Relaxed structures: IrAuSn4

The outermost plane of Sn on both faces of a (101) film of IrAuSn4 was replaced by Ge, In or Pb. The film has 18 atoms in its cell. They relaxed, at the in-plane lattice that an earlier step gave it.

A (101) film of IrAuSn4, about 11 Å thick ({111} on the underlying cubic axes), relaxed in PBEsol:
18
Lattice="7.9988 0 0 0 4.5705 0 0 0 22.468" pbc="T T F"
Sn 7.974 0 6.504
Sn 4.276 2.285 6.603
Au 1.457 2.285 7.442
Ir 5.488 0 7.644
Sn 2.847 0 8.402
Sn 6.781 2.285 8.395
Sn 5.358 0 10.287
Sn 1.528 2.285 10.313
Ir 2.777 0 11.234
Au 6.777 2.285 11.234
Sn 0.197 0 12.18
Sn 4.027 2.285 12.154
Sn 2.708 0 14.066
Sn 6.773 2.285 14.073
Ir 0.066 0 14.824
Au 4.098 2.285 15.026
Sn 1.278 2.285 15.865
Sn 5.579 0 15.964

A (101) film of IrAuSn4, about 11 Å thick ({111} on the underlying cubic axes), with Ge for the outermost Sn, relaxed in PBEsol:
18
Lattice="7.9988 0 0 0 4.5705 0 0 0 22.4618" pbc="T T F"
Ge 7.898 0 6.723
Ge 4.431 2.285 6.838
Au 1.412 2.285 7.47
Ir 5.524 0 7.635
Sn 2.844 0 8.332
Sn 6.812 2.285 8.422
Sn 5.344 0 10.288
Sn 1.548 2.285 10.304
Ir 2.777 0 11.231
Au 6.777 2.285 11.231
Sn 0.211 0 12.174
Sn 4.007 2.285 12.158
Sn 6.742 2.285 14.04
Sn 2.71 0 14.13
Ir 0.031 0 14.827
Au 4.143 2.285 14.991
Ge 1.123 2.285 15.624
Ge 5.655 0 15.739

A (101) film of IrAuSn4, about 11 Å thick ({111} on the underlying cubic axes), with In for the outermost Sn, relaxed in PBEsol:
18
Lattice="7.9988 0 0 0 4.5705 0 0 0 22.4618" pbc="T T F"
In 7.957 0 6.515
In 4.24 2.285 6.588
Au 1.431 2.285 7.408
Ir 5.422 0 7.63
Sn 2.818 0 8.36
Sn 6.725 2.285 8.371
Sn 5.347 0 10.268
Sn 1.523 2.285 10.286
Ir 2.777 0 11.231
Au 6.777 2.285 11.231
Sn 0.208 0 12.194
Sn 4.031 2.285 12.176
Sn 2.737 0 14.101
Sn 6.828 2.285 14.091
Ir 0.133 0 14.832
Au 4.124 2.285 15.054
In 5.596 0 15.947
In 1.315 2.285 15.874

A (101) film of IrAuSn4, about 11 Å thick ({111} on the underlying cubic axes), with Pb for the outermost Sn, relaxed in PBEsol:
18
Lattice="7.9988 0 0 0 4.5705 0 0 0 22.4618" pbc="T T F"
Pb 7.968 0 6.338
Pb 4.209 2.285 6.42
Au 1.431 2.285 7.545
Ir 5.469 0 7.695
Sn 6.735 2.285 8.315
Sn 2.856 0 8.387
Sn 5.356 0 10.308
Sn 1.521 2.285 10.341
Ir 2.777 0 11.231
Au 6.777 2.285 11.231
Sn 4.034 2.285 12.12
Sn 0.198 0 12.153
Sn 2.698 0 14.075
Sn 6.818 2.285 14.147
Ir 0.086 0 14.767
Au 4.124 2.285 14.917
Pb 1.346 2.285 16.042
Pb 5.585 0 16.124
